Relaxed structures: RbTiSe2

In RbTiSe2, every Rb atom was replaced by Na, K, Cs or Tl. Each began in the structure of RbTiSe2, and the atoms and the lattice relaxed within its symmetry.

RbTiSe2 (C2/c), spin-polarized, relaxed in PBEsol (VASP):
{"group": "C2/c", "cell": {"a": 7.504, "b": 12.116, "c": 6.035, "beta": 113.77}, "sites": [["Rb", "4e", 0, 0.1452, 0.75], ["Se", "8f", 0.2034, 0.3912, 0.61], ["Ti", "4e", 0, 0.4959, 0.25]]}

NaTiSe2 (C2/c), spin-polarized, relaxed in PBEsol (VASP) (doubtful: it relaxed to a cell whose proportions differ from the given one's by over 8%):
{"group": "C2/c", "cell": {"a": 7.79, "b": 8.015, "c": 6.461, "beta": 122.65}, "sites": [["Na", "4e", 0, 0.1104, 0.75], ["Se", "8f", 0.2232, 0.3648, 0.7009], ["Ti", "4e", 0, 0.437, 0.25]]}

KTiSe2 (C2/c), spin-polarized, relaxed in PBEsol (VASP):
{"group": "C2/c", "cell": {"a": 7.541, "b": 11.555, "c": 6.038, "beta": 116.33}, "sites": [["K", "4e", 0, 0.1424, 0.75], ["Se", "8f", 0.2089, 0.3876, 0.6276], ["Ti", "4e", 0, 0.4934, 0.25]]}

CsTiSe2 (C2/c), spin-polarized, relaxed in r2SCAN (VASP):
{"group": "C2/c", "cell": {"a": 7.854, "b": 12.93, "c": 6.132, "beta": 112.53}, "sites": [["Cs", "4e", 0, 0.1479, 0.25], ["Se", "8f", 0.1912, 0.3966, 0.1002], ["Ti", "4e", 0, 0.4969, 0.75]]}

TlTiSe2 (C2/c), spin-polarized, relaxed in PBEsol (VASP):
{"group": "C2/c", "cell": {"a": 7.374, "b": 11.189, "c": 6.106, "beta": 118.58}, "sites": [["Se", "8f", 0.2113, 0.3814, 0.6413], ["Ti", "4e", 0, 0.489, 0.25], ["Tl", "4e", 0, 0.1411, 0.75]]}

KTiSe2 (C2/c), held on the lattice of RbTiSe2, spin-polarized, relaxed in r2SCAN (VASP):
{"group": "C2/c", "cell": {"a": 7.692, "b": 12.325, "c": 6.089, "beta": 113.99}, "sites": [["K", "4e", 0, 0.1427, 0.75], ["Se", "8f", 0.201, 0.3923, 0.6144], ["Ti", "4e", 0, 0.4947, 0.25]]}

KTiSe2 (C2/c), held on the lattice of RbTiSe2, spin-polarized, relaxed in PBEsol (VASP):
{"group": "C2/c", "cell": {"a": 7.503, "b": 12.116, "c": 6.035, "beta": 113.76}, "sites": [["K", "4e", 0, 0.1426, 0.75], ["Se", "8f", 0.205, 0.3915, 0.6124], ["Ti", "4e", 0, 0.4953, 0.25]]}
